Sn4CdPbS2Te4 (Cm)

Sn4CdPbS2Te4 was derived from Sn2GeSTe2 (P3m1; itself made from Sn2GeTe3 by substitution) by replacing 50% of the Ge by Pb in an ordered pattern, then replacing Ge by Cd.

Method
Our DFT code relaxed the cell in PBEsol, with our DFT code's soft PAW datasets, plane waves to 420 eV, Gaussian smearing of 0.02 eV. That geometry also served for the hybrid HSE06 (VASP). A copy was also relaxed with r2SCAN (our DFT code).

Computing times, on virtual CPUs of a shared AMD EPYC server
Method | k-points | One run
PBEsol (our DFT code) | 6×4×6 | 3.3 min on 1 CPU
r2SCAN (our DFT code) | 6×4×6 | 82 s on 2 CPUs
r2SCAN0 (VASP) | 3×2×3 | not given
HSE06 (VASP) | 3×2×3 | not given
One run is the wall time to compute the 12-atom cell from scratch, at fixed geometry with those k-points, plus any analysis of its bands, orbitals and charges, which differs between methods.

Spin-orbit coupling is left out of the properties listed below, though the crystal holds Pb and Te. The formation energy's elemental references include the S8 molecule.

Structure
The crystal is monoclinic (Cm). Its primitive cell in extended XYZ format, in Å:
12
Lattice="-4.3094 0 0 0 7.5193 0.0176 2.1547 -3.7778 -10.433" pbc="T T T"
S 0 5.233 -3.476
S -2.155 1.066 -3.546
Pb -2.155 3.782 -4.938
Cd 0 -0.009 -4.94
Sn -2.155 6.302 -2.006
Sn 0 2.423 -1.972
Sn 0 -2.505 -8.642
Sn -2.155 1.211 -8.702
Te -2.155 -1.187 -6.775
Te 0 2.408 -6.822
Te 0 0.038 -0.087
Te -2.155 3.707 -0.161

Properties
Property | Method and value
Band gap (eV) | PBEsol gives 0.21, HSE06 gives 0.50, r2SCAN gives 0.95
Formation energy (eV/atom) | PBEsol gives −0.343, r2SCAN gives −0.378
Volume per atom (Å³) | PBEsol gives 28.15, r2SCAN gives 31.46
Bulk modulus (GPa) | PBEsol gives 49, r2SCAN gives 17

The machine-learned potential PET-OMat-S has no result, as it relaxes the crystal to another structure.

Stability
At 0 K, PBEsol finds no imaginary vibration at the zone centre.